Relaxed structures from a DFT study of 3C-SiC (F-43m) with Al on 0.926% of the C sites (4.5×10²⁰ cm⁻³); periodic array of neutral dopants, at the undoped r2SCAN lattice

They can include metastable forms, forms that only their symmetry keeps from distorting, and reference structures, such as a clean host or a free molecule. Many lattices were held, and may come from another functional.

A doped cell (1 Al, 107 C and 108 Si atoms, net moment 1 μB), relaxed in r2SCAN on the undoped crystal's lattice:
216
Lattice="13.07 0 0 0 13.07 0 0 0 13.07" pbc="T T T"
Si 4.37 0.004 0.004
Si 8.711 0.003 0.003
Si 2.182 2.192 0.004
Si 6.54 2.185 0.002
Si 10.851 2.219 0.005
Si 4.363 4.362 0.002
Si 8.703 4.367 0.003
Si 13.067 4.359 0.003
Si 2.181 6.533 0.003
Si 6.546 6.524 0.003
Si 10.885 6.53 0.002
Si 4.398 8.672 0.005
Si 8.708 8.707 0.002
Si 13.066 8.7 0.004
Si 6.537 10.889 0.003
Si 10.878 10.888 0.004
Si 12.883 0.187 0.187
Si 2.365 10.705 0.187
C 5.453 1.094 1.094
C 9.791 1.097 1.097
C 3.272 3.275 1.094
C 7.624 3.272 1.094
C 11.973 3.279 1.097
C 1.089 5.446 1.092
C 5.451 5.445 1.094
C 9.798 5.447 1.094
C 3.276 7.613 1.097
C 7.625 7.619 1.094
C 11.976 7.617 1.094
C 5.457 9.794 1.097
C 9.795 9.798 1.094
C 7.624 11.981 1.092
C 1.095 1.157 1.157
C 1.083 9.734 1.157
C 3.336 11.987 1.157
C 11.913 11.975 1.157
Si 2.182 0.004 2.192
Si 6.54 0.002 2.185
Si 10.851 0.005 2.219
Si 4.359 2.181 2.181
Si 8.706 2.185 2.185
Si 13.065 2.219 2.219
Si 2.181 4.362 2.185
Si 6.536 4.357 2.182
Si 10.885 4.364 2.185
Si 4.364 6.528 2.185
Si 8.713 6.534 2.182
Si 13.068 6.53 2.185
Si 2.183 8.672 2.219
Si 6.542 8.706 2.185
Si 10.889 8.711 2.181
Si 4.398 10.887 2.219
Si 8.708 10.889 2.185
Si 13.066 10.888 2.192
C 3.272 1.094 3.275
C 7.624 1.094 3.272
C 11.973 1.097 3.279
C 1.091 3.293 3.293
C 5.448 3.269 3.269
C 9.799 3.271 3.271
C 3.272 5.445 3.272
C 7.624 5.446 3.27
C 11.976 5.447 3.272
C 1.088 7.599 3.293
C 5.45 7.62 3.271
C 9.801 7.622 3.269
C 3.276 9.794 3.279
C 7.625 9.798 3.272
C 11.976 9.798 3.275
C 1.089 11.981 3.269
C 5.471 11.982 3.293
C 9.777 11.979 3.293
Si 4.363 0.002 4.362
Si 8.703 0.003 4.367
Si 13.067 0.003 4.359
Si 2.181 2.185 4.362
Si 6.536 2.182 4.357
Si 10.885 2.185 4.364
Si 4.361 4.357 4.357
Si 8.711 4.359 4.359
Si 13.067 4.367 4.367
Si 2.181 6.524 4.367
Si 6.537 6.533 4.359
Si 10.888 6.534 4.357
Si 4.364 8.706 4.364
Si 8.713 8.709 4.357
Si 13.068 8.707 4.362
Si 2.181 10.889 4.359
Si 6.546 10.889 4.367
Si 10.885 10.889 4.362
C 1.089 1.092 5.446
C 5.451 1.094 5.445
C 9.798 1.094 5.447
C 3.272 3.272 5.445
C 7.624 3.27 5.446
C 11.976 3.272 5.447
C 1.089 5.446 5.446
C 5.448 5.446 5.446
C 9.8 5.446 5.446
C 3.272 7.619 5.447
C 7.624 7.622 5.446
C 11.976 7.619 5.445
C 1.089 9.8 5.446
C 5.451 9.798 5.447
C 9.798 9.798 5.445
C 3.27 11.981 5.446
C 7.624 11.981 5.446
C 11.978 11.981 5.446
Si 2.181 0.003 6.533
Si 6.546 0.003 6.524
Si 10.885 0.002 6.53
Si 4.364 2.185 6.528
Si 8.713 2.182 6.534
Si 13.068 2.185 6.53
Si 2.181 4.367 6.524
Si 6.537 4.359 6.533
Si 10.888 4.357 6.534
Si 4.361 6.534 6.534
Si 8.711 6.533 6.533
Si 13.067 6.524 6.524
Si 2.181 8.707 6.53
Si 6.536 8.709 6.534
Si 10.885 8.706 6.528
Si 4.363 10.889 6.53
Si 8.703 10.889 6.524
Si 13.067 10.889 6.533
C 3.276 1.097 7.613
C 7.625 1.094 7.619
C 11.976 1.094 7.617
C 1.088 3.293 7.599
C 5.45 3.271 7.62
C 9.801 3.269 7.622
C 3.272 5.447 7.619
C 7.624 5.446 7.622
C 11.976 5.445 7.619
C 1.091 7.599 7.599
C 5.448 7.622 7.622
C 9.799 7.62 7.62
C 3.272 9.798 7.617
C 7.624 9.798 7.619
C 11.973 9.794 7.613
C 1.089 11.981 7.622
C 5.471 11.979 7.599
C 9.777 11.982 7.599
Si 4.398 0.005 8.672
Si 8.708 0.002 8.707
Si 13.066 0.004 8.7
Si 2.183 2.219 8.672
Si 6.542 2.185 8.706
Si 10.889 2.181 8.711
Si 4.364 4.364 8.706
Si 8.713 4.357 8.709
Si 13.068 4.362 8.707
Si 2.181 6.53 8.707
Si 6.536 6.534 8.709
Si 10.885 6.528 8.706
Si 4.359 8.711 8.711
Si 8.706 8.706 8.706
Si 13.065 8.672 8.672
Si 2.182 10.888 8.7
Si 6.54 10.889 8.707
Si 10.851 10.887 8.672
C 1.083 1.157 9.734
C 1.095 9.734 9.734
C 3.336 11.975 9.734
C 11.913 11.987 9.734
C 5.457 1.097 9.794
C 9.795 1.094 9.798
C 3.276 3.279 9.794
C 7.625 3.272 9.798
C 11.976 3.275 9.798
C 1.089 5.446 9.8
C 5.451 5.447 9.798
C 9.798 5.445 9.798
C 3.272 7.617 9.798
C 7.624 7.619 9.798
C 11.973 7.613 9.794
C 5.453 9.798 9.798
C 9.791 9.794 9.794
C 7.624 11.981 9.8
Si 2.365 0.187 10.705
Si 12.883 10.705 10.705
Si 6.537 0.003 10.889
Si 10.878 0.004 10.888
Si 4.398 2.219 10.887
Si 8.708 2.185 10.889
Si 13.066 2.192 10.888
Si 2.181 4.359 10.889
Si 6.546 4.367 10.889
Si 10.885 4.362 10.889
Si 4.363 6.53 10.889
Si 8.703 6.524 10.889
Si 13.067 6.533 10.889
Si 2.182 8.7 10.888
Si 6.54 8.707 10.889
Si 10.851 8.672 10.887
Si 4.37 10.888 10.888
Si 8.711 10.889 10.889
C 7.624 1.092 11.981
C 3.336 1.157 11.987
C 11.913 1.157 11.975
C 1.089 3.269 11.981
C 5.471 3.293 11.982
C 9.777 3.293 11.979
C 3.27 5.446 11.981
C 7.624 5.446 11.981
C 11.978 5.446 11.981
C 1.089 7.622 11.981
C 5.471 7.599 11.979
C 9.777 7.599 11.982
C 3.336 9.734 11.975
C 11.913 9.734 11.987
C 7.624 9.8 11.981
Al 1.089 11.981 11.981
C 5.448 11.981 11.981
C 9.801 11.981 11.981
